Relaxed structures: In3P2As

Films of In3P2As with (11-20) faces were cut to different thicknesses. Each has the bulk's composition, and bare surfaces. Indices refer to the conventional cell of the ordered crystal (P3m1). On the cubic axes of the simpler crystal in which P and As aren't told apart, (11-20) is of the type {110}. The in-plane lattice was held at the bulk's, and all atoms relaxed.

The (11-20) surface of In3P2As (P3m1), 4.3 Å film, relaxed in r2SCAN:
12
Lattice="10.3496 0 0 0 7.3146 0 0 0 15.1329" pbc="T T F"
As 9.367 1.396 6.162
P 2.467 3.858 6.324
P 5.897 6.256 6.33
In 7.005 1.023 7.228
In 0.146 3.495 7.245
In 3.58 5.916 7.263
In 3.58 2.259 7.87
In 7.005 4.681 7.905
In 0.146 7.152 7.887
P 2.467 0.2 8.809
P 5.897 2.599 8.803
As 9.367 5.053 8.971

The (11-20) surface of In3P2As (P3m1), 6.4 Å film, relaxed in r2SCAN:
18
Lattice="10.3496 0 0 0 7.3146 0 0 0 17.2659" pbc="T T F"
As 9.504 1.172 6.208
P 2.631 3.656 6.339
P 6.007 6.098 6.34
In 0.169 3.486 6.843
In 6.982 1.046 6.885
In 3.56 5.929 6.901
P 2.477 0.174 8.633
In 10.238 0.237 8.633
In 3.329 2.624 8.633
P 5.917 2.596 8.633
As 9.366 5.044 8.633
In 6.702 5.068 8.633
In 6.982 1.046 10.381
In 0.169 3.486 10.423
In 3.56 5.929 10.364
P 2.631 3.656 10.926
P 6.007 6.098 10.926
As 9.504 1.172 11.058

The (11-20) surface of In3P2As (P3m1), 8.5 Å film, relaxed in r2SCAN:
24
Lattice="10.3496 0 0 0 7.3146 0 0 0 19.3988" pbc="T T F"
As 9.488 1.186 6.162
P 2.627 3.663 6.34
P 6.013 6.097 6.347
In 7.021 0.999 7.028
In 0.193 3.433 6.964
In 3.604 5.881 7.046
In 10.315 0.134 8.455
In 3.372 2.547 8.521
In 6.769 4.978 8.52
P 2.523 0.122 8.713
P 5.939 2.545 8.713
As 9.408 4.987 8.714
As 9.408 1.33 10.685
P 2.523 3.779 10.686
P 5.939 6.203 10.686
In 6.769 1.321 10.879
In 10.315 3.791 10.943
In 3.372 6.205 10.878
In 3.604 2.223 12.353
In 7.021 4.656 12.371
In 0.193 7.091 12.434
P 2.627 0.006 13.059
P 6.013 2.44 13.052
As 9.488 4.843 13.237
